Hg3Zn2Se5 (Cm)

The starting structure is that of HgSe (F-43m), with 2/5 of the Hg replaced by Zn in one ordered arrangement.

We optimised the atoms and lattice with plane-wave r2SCAN in VASP, keeping the symmetry. We then ran the hybrid HSE06 (VASP) on the result. For comparison we relaxed it with PBEsol (VASP) and the machine-learned potential PET-MAD-S 1.6.

Computing times, on virtual CPUs of a shared Intel Xeon server
Method | k-points | One run
r2SCAN (VASP) | 6×6×6 | not given
r2SCAN (GPAW) | 6×6×6 | 19 min on 8 CPUs
PBEsol (VASP) | 6×6×6 | not given
HSE06 (VASP) | 4×4×4 | not given
PET-MAD-S 1.6 | n/a | under 1 s on 1 CPU
One run is the wall time to compute the 10-atom cell from scratch, at fixed geometry with those k-points, plus any analysis of its bands, orbitals and charges, which differs between methods.

Spin-orbit coupling is left out of the properties listed below, though the crystal holds Hg.

Band gap (eV): r2SCAN gives 0.11, HSE06 gives 0.63, PBEsol gives 0.00
Formation energy (eV/atom): r2SCAN gives −0.468, PBEsol gives −0.372, PET-MAD-S 1.6 gives −0.491
Volume per atom (Å³): r2SCAN gives 26.63, PBEsol gives 26.13, PET-MAD-S 1.6 gives 26.67
Bulk modulus (GPa): PET-MAD-S 1.6 gives 51

The r2SCAN gap is so narrow that the bands may be crossed or inverted. VdW-DF2 in the program VASP disagrees on the volume per atom, giving 30.42 Å³.

At 0 K, PET-MAD-S 1.6 finds no imaginary vibration in a supercell of 80 atoms.

Monoclinic, Cm (No. 8), with a = 14.017 Å, b = 4.204 Å, c = 10.360 Å, β = 119.3°
Zn 2a (0.0034, 0, 0.0113), 2a (0.5958, 0, 0.3891)
Se 2a (0.5909, 0, 0.1478), 2a (0.4111, 0, 0.3586), 2a (0.1852, 0, 0.5216), 2a (0.0051, 0, 0.7754), 2a (0.8116, 0, 0.9510)
Hg 2a (0.7970, 0, 0.1987), 2a (0.3993, 0, 0.6087), 2a (0.2006, 0, 0.7879)

Zn has 4 Se at 2.45 to 2.50 Å; Hg has 4 Se at 2.66 to 2.68 Å.